Crystal record: PdSe2F2 (P-1)

This crystal was derived from PdO2F2 (P-1) by replacing O by Se.

VASP relaxed the cell in rev-vdW-DF2, with PBE PAW potentials (F, Se, Pd), a 520 eV cutoff, Gaussian smearing of 0.02 eV. That geometry also served for the hybrid HSE06 (VASP), r2SCAN+rVV10 (VASP) and TASK (VASP).

Computing times, on virtual CPUs of a shared Intel Xeon server
Method | k-points | One run
rev-vdW-DF2 (VASP) | 5×5×4 | 4.7 min on 16 CPUs
r2SCAN+rVV10 (VASP) | 5×5×4 | 7.2 min on 4 CPUs
TASK (VASP) | 5×5×4 | 5.9 min on 4 CPUs
M06-HF (VASP) | 3×3×2 | 17 min on 12 CPUs
HSE06 (VASP) | 3×3×2 | 4.8 min on 12 CPUs
One run is the wall time to compute the 10-atom cell from scratch, at fixed geometry with those k-points, plus any analysis of its bands, orbitals and charges, which differs between methods.

An atom moved by 1.1 Å as the cell relaxed, so its bonds may not be those that it was built with. The cell's proportions changed by 120% as it relaxed. TASK is a meta-GGA for band gaps, whose exchange depends strongly on the kinetic energy density, with LDA correlation.

Triclinic, P-1 (No. 2), with a = 5.448 Å, b = 5.972 Å, c = 6.516 Å, α = 68.8°, β = 77.4°, γ = 89.8°
Se 2i (0.692, 0.206, 0.502), 2i (0.067, 0.342, 0.265)
F 2i (0.118, 0.166, 0.791), 2i (0.558, 0.217, 0.024)
Pd 2i (0.218, 0.025, 0.131)

Pd has 4 F at 2.02 to 2.26 and 2 Se at 2.43 to 2.45 Å.

Property | Method and value
Band gap (eV) | rev-vdW-DF2 gives 0.31, HSE06 gives 0.96, r2SCAN+rVV10 gives 0.43, TASK gives 0.59
Volume per atom (Å³) | rev-vdW-DF2 gives 19.22
Harmonic-mean electron mass (m_e) | r2SCAN+rVV10 gives 1.195
Harmonic-mean hole mass (m_e) | r2SCAN+rVV10 gives 0.68

In rev-vdW-DF2 the gap is indirect; the valence edge is mainly Pd d and Se p; the conduction edge is mainly Pd d and F p. M06-HF typically makes a semiconductor's gap 4.5 eV too wide. The hybrid M06-HF in the program VASP disagrees on the band gap, giving 5.44 eV.